Crystal record: HfTaMoSi6 (P2)

HfTaMoSi6 was modelled from HfTaVSi6 (P2; itself made from TaSi2 by substitution) by replacing V by Mo.

How was it computed?
PBEsol: plane-wave DFT (GPAW), gave the structure
MACE-MPA-0: machine-learned potential, relaxed for itself

Computing times, on virtual CPUs of a shared server
Method | k-points | One run
PBEsol (GPAW) | 7×5×7 | 3.9 min on 2 CPUs
SCAN (VASP) | 7×5×7 | not given
MACE-MPA-0 | n/a | under 1 s on 1 CPU
One run is the wall time to compute the 9-atom cell from scratch, at fixed geometry with those k-points, plus any analysis of its bands, orbitals and charges, which differs between methods.

The density of states is a broadened average over interpolated bands, and can be 20% or more from the value at the Fermi level itself.

Where are the atoms?
The crystal is monoclinic, P2 (No. 3), with a = 4.757 Å, b = 6.575 Å, c = 4.781 Å, β = 119.5°. Its sites are Si 2e (0.842, 0.996, 0.155), 2e (0.159, 0.664, 0.324), 2e (0.321, 0.340, 0.155); Mo 1c (1/2, 0.668, 0); Hf 1d (1/2, 0.003, 1/2); Ta 1b (0, 0.330, 1/2).

What does the calculation predict?
Property | Method and value
Formation energy (eV/atom) | PBEsol gives −0.568, MACE-MPA-0 gives −0.437
Volume per atom (Å³) | PBEsol gives 14.46, MACE-MPA-0 gives 14.68
Bulk modulus (GPa) | MACE-MPA-0 gives 216
Density of states at E_F (states/eV per atom) | PBEsol gives 0.29

It has no band gap in PBEsol.

What is known of its stability?
At 0 K, MACE-MPA-0 finds no imaginary vibration in a supercell of 72 atoms.